Relaxed structures: CdHg4Te5

In CdHg4Te5, one Hg atom in 12 (site 1 of 2) was replaced by Cu, Ag or Bi. All runs used one cell of 30 atoms, in which the atoms and the lattice relaxed.

CdHg4Te5 (F222), relaxed in r2SCAN:
{"group": "F222", "cell": {"a": 6.572, "b": 6.576, "c": 32.82}, "sites": [["Cd", "4b", 0, 0, 0.5], ["Hg", "8g", 0, 0, 0.0999], ["Hg", "8g", 0, 0, 0.3001], ["Te", "4c", 0.25, 0.25, 0.25], ["Te", "8h", 0.25, 0.25, 0.0497], ["Te", "8h", 0.25, 0.25, 0.6499]]}

CdHg4Te5 (F222), relaxed in PBEsol:
{"group": "F222", "cell": {"a": 6.508, "b": 6.512, "c": 32.495}, "sites": [["Cd", "4b", 0, 0, 0.5], ["Hg", "8g", 0, 0, 0.0999], ["Hg", "8g", 0, 0, 0.3001], ["Te", "4c", 0.25, 0.25, 0.25], ["Te", "8h", 0.25, 0.25, 0.0497], ["Te", "8h", 0.25, 0.25, 0.6499]]}

Cu substituting for Hg (site 1 of 2) in CdHg4Te5 (F222), 1 in 12, relaxed in r2SCAN:
30
Lattice="4.626 4.6275 0 9.2009 -4.5765 0 -2.313 -2.3138 -16.2538" pbc="T T T"
Te -0.014 -2.321 -14.69
Te 4.606 -2.273 -14.69
Te 9.209 -2.271 -14.707
Hg 2.296 -2.297 -13.042
Hg 6.911 -2.28 -13.043
Hg 11.508 -2.262 -13.043
Te 6.896 -4.585 -11.385
Te 2.304 0.012 -11.38
Te 6.914 0.022 -11.38
Hg 9.196 -4.577 -9.724
Hg 4.609 0.017 -9.707
Hg 9.222 0.035 -9.724
Te 4.581 -2.296 -8.071
Te 9.209 -2.271 -8.07
Te 4.637 2.33 -8.071
Hg 6.899 -2.209 -6.41
Hg 2.319 2.243 -6.41
Hg 2.296 -2.297 -6.341
Te 11.522 0.043 -4.852
Te 2.491 0.003 -4.717
Te 6.727 0.031 -4.717
Hg 0.06 -0.082 -3.248
Cu 4.609 0.017 -3.244
Hg 9.158 0.116 -3.248
Te 4.595 -2.101 -1.766
Te 4.623 2.135 -1.766
Te 9.209 -2.271 -1.668
Cd 6.862 -2.266 -0.091
Cd 2.356 2.3 -0.091
Cd 6.922 2.331 -0.133

Cu substituting for Hg (site 1 of 2) in CdHg4Te5 (F222), 1 in 12, relaxed in PBEsol:
30
Lattice="4.5873 4.5879 0 9.1109 -4.5242 0 -2.2936 -2.2939 -16.0867" pbc="T T T"
Te 9.121 -2.241 -14.555
Te -0.016 -2.3 -14.541
Te 4.561 -2.246 -14.541
Hg 2.272 -2.273 -12.909
Hg 6.843 -2.254 -12.909
Hg 11.4 -2.228 -12.909
Te 6.828 -4.535 -11.266
Te 2.281 0.014 -11.264
Te 6.851 0.028 -11.264
Hg 9.107 -4.524 -9.622
Hg 4.566 0.021 -9.613
Hg 9.136 0.042 -9.622
Te 4.537 -2.268 -7.988
Te 9.121 -2.241 -7.983
Te 4.595 2.311 -7.988
Hg 2.272 -2.273 -6.284
Hg 6.831 -2.186 -6.344
Hg 2.301 2.228 -6.344
Te 11.415 0.053 -4.797
Te 2.47 0.004 -4.666
Te 6.662 0.039 -4.666
Hg 0.059 -0.074 -3.211
Cu 4.566 0.021 -3.214
Hg 9.073 0.116 -3.211
Te 4.549 -2.072 -1.754
Te 4.584 2.114 -1.754
Te 9.121 -2.241 -1.644
Cd 6.79 -2.239 -0.088
Cd 2.342 2.281 -0.088
Cd 6.86 2.315 -0.133

Ag substituting for Hg (site 1 of 2) in CdHg4Te5 (F222), 1 in 12, relaxed in r2SCAN:
30
Lattice="4.6529 4.6524 0 9.2512 -4.5978 0 -2.3264 -2.3262 -16.3277" pbc="T T T"
Te -0.008 -2.314 -14.725
Te 4.624 -2.302 -14.725
Te 9.26 -2.281 -14.711
Hg 2.308 -2.308 -13.087
Hg 6.935 -2.284 -13.082
Hg 2.334 2.321 -13.082
Te 6.934 -4.607 -11.437
Te 2.323 0.006 -11.43
Te 6.946 0.03 -11.43
Hg 0 -0.014 -9.791
Hg 4.635 0.018 -9.764
Hg 9.269 0.05 -9.791
Te 9.26 -2.281 -8.168
Te 4.627 -2.301 -8.138
Te 4.642 2.338 -8.138
Hg 2.308 -2.308 -6.455
Hg 6.964 -2.249 -6.484
Hg 2.305 2.286 -6.484
Te 11.587 0.046 -4.897
Te 2.37 0.004 -4.85
Te 6.899 0.032 -4.85
Hg 0.028 -0.043 -3.265
Hg 9.241 0.079 -3.265
Ag 4.635 0.018 -3.249
Te 4.622 -2.252 -1.664
Te 9.26 -2.281 -1.651
Te 4.648 2.289 -1.664
Cd 6.961 2.344 -0.054
Cd 6.923 -2.302 -0.045
Cd 2.346 2.338 -0.045

Ag substituting for Hg (site 1 of 2) in CdHg4Te5 (F222), 1 in 12, relaxed in PBEsol:
30
Lattice="4.6122 4.611 0 9.1584 -4.5451 0 -2.3061 -2.3055 -16.1569" pbc="T T T"
Te -0.01 -2.293 -14.574
Te 4.579 -2.274 -14.574
Te 9.169 -2.251 -14.563
Hg 2.284 -2.284 -12.952
Hg 6.869 -2.258 -12.946
Hg 2.312 2.302 -12.946
Te 6.863 -4.556 -11.317
Te 2.299 0.009 -11.312
Te 6.881 0.035 -11.312
Hg 0 -0.012 -9.686
Hg 4.59 0.022 -9.667
Hg 9.18 0.056 -9.686
Te 4.579 -2.274 -8.051
Te 9.169 -2.251 -8.075
Te 4.601 2.318 -8.051
Hg 2.284 -2.284 -6.388
Hg 6.891 -2.221 -6.416
Hg 2.29 2.265 -6.416
Te 2.358 0.005 -4.787
Te 6.823 0.039 -4.787
Te 11.475 0.055 -4.841
Hg 0.026 -0.038 -3.228
Ag 4.59 0.022 -3.218
Hg 9.155 0.082 -3.228
Te 4.574 -2.213 -1.658
Te 4.607 2.257 -1.658
Te 9.169 -2.251 -1.631
Cd 6.896 2.327 -0.058
Cd 6.85 -2.27 -0.046
Cd 2.33 2.314 -0.046

Bi substituting for Hg (site 1 of 2) in CdHg4Te5 (F222), 1 in 12, relaxed in r2SCAN:
30
Lattice="4.6983 4.6923 0 9.4192 -4.7151 0 -2.3491 -2.3462 -16.4821" pbc="T T T"
Cd 4.745 -4.711 -16.395
Cd 9.388 -4.712 -16.395
Cd 4.706 -0.008 -16.382
Te 4.699 -2.362 -14.808
Te 9.415 -2.365 -14.804
Te 0.015 -2.346 -14.808
Hg 7.058 -2.362 -13.162
Hg 2.354 2.347 -13.162
Hg 2.357 -2.354 -13.146
Te 7.066 -4.711 -11.543
Te 2.355 -0.002 -11.545
Te 7.056 -0.013 -11.545
Hg 9.422 -4.697 -9.926
Hg 4.706 -0.008 -9.93
Hg 9.409 -0.033 -9.926
Te 4.705 -2.357 -8.291
Te 9.415 -2.365 -8.269
Te 4.707 2.342 -8.291
Hg 2.357 -2.354 -6.709
Hg 7.048 -2.427 -6.689
Hg 11.783 -2.303 -6.689
Te 2.215 0.013 -5.036
Te 7.197 -0.028 -5.036
Te 11.765 -0.019 -4.965
Hg 9.352 -4.619 -3.295
Hg 9.479 -0.112 -3.295
Bi 4.706 -0.008 -3.289
Te 9.415 -2.365 -1.568
Te 4.719 -2.503 -1.528
Te 4.693 2.487 -1.528

Bi substituting for Hg (site 1 of 2) in CdHg4Te5 (F222), 1 in 12, relaxed in PBEsol:
30
Lattice="4.656 4.6532 0 9.2863 -4.6275 0 -2.328 -2.3266 -16.3575" pbc="T T T"
Cd 4.676 -4.639 -16.279
Cd 9.25 -4.624 -16.279
Cd 4.647 0.009 -16.239
Te 0.004 -2.312 -14.685
Te 4.635 -2.324 -14.685
Te 9.291 -2.305 -14.691
Hg 6.966 -2.311 -13.064
Hg 2.329 2.328 -13.064
Hg 2.319 -2.318 -13.047
Te 6.963 -4.632 -11.455
Te 2.317 0.009 -11.456
Te 6.978 0.008 -11.456
Hg 4.647 0.009 -9.861
Hg -0.001 0 -9.844
Hg 9.296 0.017 -9.844
Te 4.654 -2.307 -8.232
Te 9.291 -2.305 -8.222
Te 4.641 2.324 -8.232
Hg 2.319 -2.318 -6.665
Hg 6.966 -2.387 -6.63
Hg 11.615 -2.224 -6.63
Te 2.183 0.021 -5.022
Te 7.112 -0.004 -5.022
Te 11.619 0.021 -4.911
Hg 9.243 -4.554 -3.265
Hg 9.338 -0.056 -3.265
Bi 4.647 0.009 -3.274
Te 9.291 -2.305 -1.572
Te 4.642 -2.459 -1.502
Te 4.653 2.476 -1.502
